Relaxed structures: Nb4InGaC2

One point defect at a time was put into Nb4InGaC2: C vacancy; In vacancy. The perfect cell has 32 atoms. Its lattice was held, and the atoms relaxed.

Nb4InGaC2 (P-6m2), relaxed in r2SCAN+SOC:
{"group": "P-6m2", "cell": {"a": 3.16, "c": 13.995}, "sites": [["C", "2i", "2/3", "1/3", 0.2594], ["Ga", "1d", "1/3", "2/3", 0.5], ["In", "1a", 0, 0, 0], ["Nb", "2g", 0, 0, 0.3461], ["Nb", "2h", "1/3", "2/3", 0.1738]]}

A neutral C vacancy in Nb4InGaC2 (P-6m2), 32-atom cell, relaxed in r2SCAN:
{"group": "P3m1", "cell": {"a": 6.32, "c": 13.999}, "sites": [["C", "1a", 0, 0, 0.7406], ["C", "3d", 0, 0.5, 0.7409], ["C", "3d", 0.5001, 0.0002, 0.259], ["Ga", "1b", "1/3", "2/3", 0.4972], ["Ga", "3d", 0.3341, 0.1671, 0.5001], ["In", "1c", "2/3", "1/3", 0.0034], ["In", "3d", 0.1672, 0.3343, 0.9995], ["Nb", "1b", "1/3", "2/3", 0.1747], ["Nb", "1b", "1/3", "2/3", 0.826], ["Nb", "1c", "2/3", "1/3", 0.3443], ["Nb", "1c", "2/3", "1/3", 0.655], ["Nb", "3d", 0.1653, 0.3307, 0.3457], ["Nb", "3d", 0.1669, 0.3338, 0.6539], ["Nb", "3d", 0.3268, 0.1634, 0.1742], ["Nb", "3d", 0.3336, 0.1668, 0.8266]]}

A neutral C vacancy in Nb4InGaC2 (P-6m2), 32-atom cell, relaxed in PBEsol:
{"group": "P3m1", "cell": {"a": 6.277, "c": 13.907}, "sites": [["C", "1b", "1/3", "2/3", 0.7409], ["C", "3d", 0.3332, 0.1666, 0.2588], ["C", "3d", 0.3333, 0.1667, 0.7412], ["Ga", "1c", "2/3", "1/3", 0.4975], ["Ga", "3d", 0.1666, 0.3332, 0.5], ["In", "1a", 0, 0, 0.0029], ["In", "3d", 0.5003, 0.0007, 0.9996], ["Nb", "1a", 0, 0, 0.344], ["Nb", "1a", 0, 0, 0.6555], ["Nb", "1c", "2/3", "1/3", 0.1744], ["Nb", "1c", "2/3", "1/3", 0.8261], ["Nb", "3d", 0.0019, 0.5009, 0.3454], ["Nb", "3d", 0.1666, 0.3331, 0.8267], ["Nb", "3d", 0.1691, 0.3382, 0.1736], ["Nb", "3d", 0.5002, 0.0005, 0.6546]]}

A neutral C vacancy in Nb4InGaC2 (P-6m2), 32-atom cell, relaxed in r2SCAN+SOC:
{"group": "P3m1", "cell": {"a": 6.321, "c": 13.995}, "sites": [["C", "1a", 0, 0, 0.7407], ["C", "3d", 0, 0.5, 0.7409], ["C", "3d", 0.5001, 0.0002, 0.259], ["Ga", "1b", "1/3", "2/3", 0.4973], ["Ga", "3d", 0.3342, 0.1671, 0.5001], ["In", "1c", "2/3", "1/3", 0.0034], ["In", "3d", 0.1672, 0.3343, 0.9995], ["Nb", "1b", "1/3", "2/3", 0.1747], ["Nb", "1b", "1/3", "2/3", 0.826], ["Nb", "1c", "2/3", "1/3", 0.3442], ["Nb", "1c", "2/3", "1/3", 0.655], ["Nb", "3d", 0.1654, 0.3308, 0.3457], ["Nb", "3d", 0.1669, 0.3338, 0.6539], ["Nb", "3d", 0.3269, 0.1635, 0.1741], ["Nb", "3d", 0.3336, 0.1668, 0.8267]]}

A neutral In vacancy in Nb4InGaC2 (P-6m2), 32-atom cell, relaxed in r2SCAN:
{"group": "P-6m2", "cell": {"a": 6.32, "c": 13.999}, "sites": [["C", "2h", "1/3", "2/3", 0.2534], ["C", "6n", 0.3357, 0.1679, 0.2585], ["Ga", "1f", "2/3", "1/3", 0.5], ["Ga", "3k", 0.1646, 0.3291, 0.5], ["In", "3j", 0.5001, 0.0002, 0], ["Nb", "2g", 0, 0, 0.3443], ["Nb", "2i", "2/3", "1/3", 0.173], ["Nb", "6n", 0.0007, 0.5004, 0.3449], ["Nb", "6n", 0.1639, 0.3278, 0.1735]]}

A neutral In vacancy in Nb4InGaC2 (P-6m2), 32-atom cell, relaxed in PBEsol:
{"group": "P-6m2", "cell": {"a": 6.277, "c": 13.907}, "sites": [["C", "2h", "1/3", "2/3", 0.2538], ["C", "6n", 0.3351, 0.1676, 0.2579], ["Ga", "1f", "2/3", "1/3", 0.5], ["Ga", "3k", 0.1649, 0.3298, 0.5], ["In", "3j", 0.5004, 0.0008, 0], ["Nb", "2g", 0, 0, 0.3436], ["Nb", "2i", "2/3", "1/3", 0.1729], ["Nb", "6n", 0.0005, 0.5002, 0.3442], ["Nb", "6n", 0.1646, 0.3292, 0.1731]]}

A neutral In vacancy in Nb4InGaC2 (P-6m2), 32-atom cell, relaxed in r2SCAN+SOC:
{"group": "P-6m2", "cell": {"a": 6.321, "c": 13.995}, "sites": [["C", "2h", "1/3", "2/3", 0.2534], ["C", "6n", 0.3356, 0.1678, 0.2584], ["Ga", "1f", "2/3", "1/3", 0.5], ["Ga", "3k", 0.1647, 0.3293, 0.5], ["In", "3j", 0.5001, 0.0002, 0], ["Nb", "2g", 0, 0, 0.3443], ["Nb", "2i", "2/3", "1/3", 0.173], ["Nb", "6n", 0.0007, 0.5004, 0.3449], ["Nb", "6n", 0.1639, 0.3279, 0.1735]]}
